Cubic LiMoOsAl from first principles

The starting structure is a calculated one from the Open Quantum Materials Database.

Our DFT code relaxed the cell in r2SCAN, with our DFT code's soft PAW datasets, plane waves to 500 eV, Gaussian smearing of 0.1 eV. A copy was also relaxed with PBEsol (our DFT code) and the machine-learned potential MACE-MPA-0.

Computing times, on virtual CPUs of a shared AMD EPYC server
Method | k-points | One run
r2SCAN (our DFT code) | 11×11×11 | 22 s on 1 CPU
r2SCAN (VASP) | 11×11×11 | not given
PBEsol (our DFT code) | 11×11×11 | 13 s on 1 CPU
MS-PBEl (VASP) | 11×11×11 | not given
r2SCAN+SOC (our DFT code) | 11×11×11 | 29 s on 1 CPU
HSE06 (our DFT code) | 10×10×10 | 27 s on 4 CPUs
HSEsol (our DFT code) | 10×10×10 | 30 s on 4 CPUs
MACE-MPA-0 | n/a | under 1 s on 1 CPU
PBEsol+DMFT (w2dynamics) | 10×10×10 | not given
One run is the wall time to compute the 4-atom cell from scratch, at fixed geometry with those k-points, plus any analysis of its bands, orbitals and charges, which differs between methods. DMFT's k-points and times are for primitive cells, which can have fewer atoms, and one run covers its bands and all the iterations of its loop.

The density of states is a broadened average over interpolated bands, and can be 20% or more from the value at the Fermi level itself.

The crystal is cubic (F-43m). Its primitive cell in extended XYZ format, in Å:
4
Lattice="0 3.0196 3.0196 3.0196 0 3.0196 3.0196 3.0196 0" pbc="T T T"
Li 0 0 0
Al 1.51 1.51 1.51
Mo 4.529 4.529 4.529
Os 3.02 3.02 3.02

Formation energy (eV/atom): r2SCAN gives −0.341, PBEsol gives −0.272, MACE-MPA-0 gives −0.259
Volume per atom (Å³): r2SCAN gives 13.77, PBEsol gives 13.59, MACE-MPA-0 gives 13.83
Bulk modulus (GPa): PBEsol gives 201, MACE-MPA-0 gives 218
Density of states at E_F (states/eV per atom): r2SCAN gives 0.10, PBEsol gives 0.13
Shear modulus (GPa): PBEsol gives 100, MACE-MPA-0 gives 96
Debye temperature from elasticity (K): PBEsol gives 446, MACE-MPA-0 gives 439
Highest phonon at Γ (cm⁻¹): PBEsol gives 476, MACE-MPA-0 gives 456

It has no band gap in r2SCAN, and the states at the Fermi level are mainly Mo d and Os d. It has none in HSE06 or HSEsol either. Dynamical mean-field theory (PBEsol+DMFT in w2dynamics; U = 3.2 eV and J = 0.53 eV on Mo d) describes the paramagnet at 600 K. Such results depend on U and J. The paramagnet is a Fermi liquid. It has a mass enhancement of 1.1 and no large unscreened d moment.

At 0 K, PBEsol finds no imaginary vibration at the zone centre.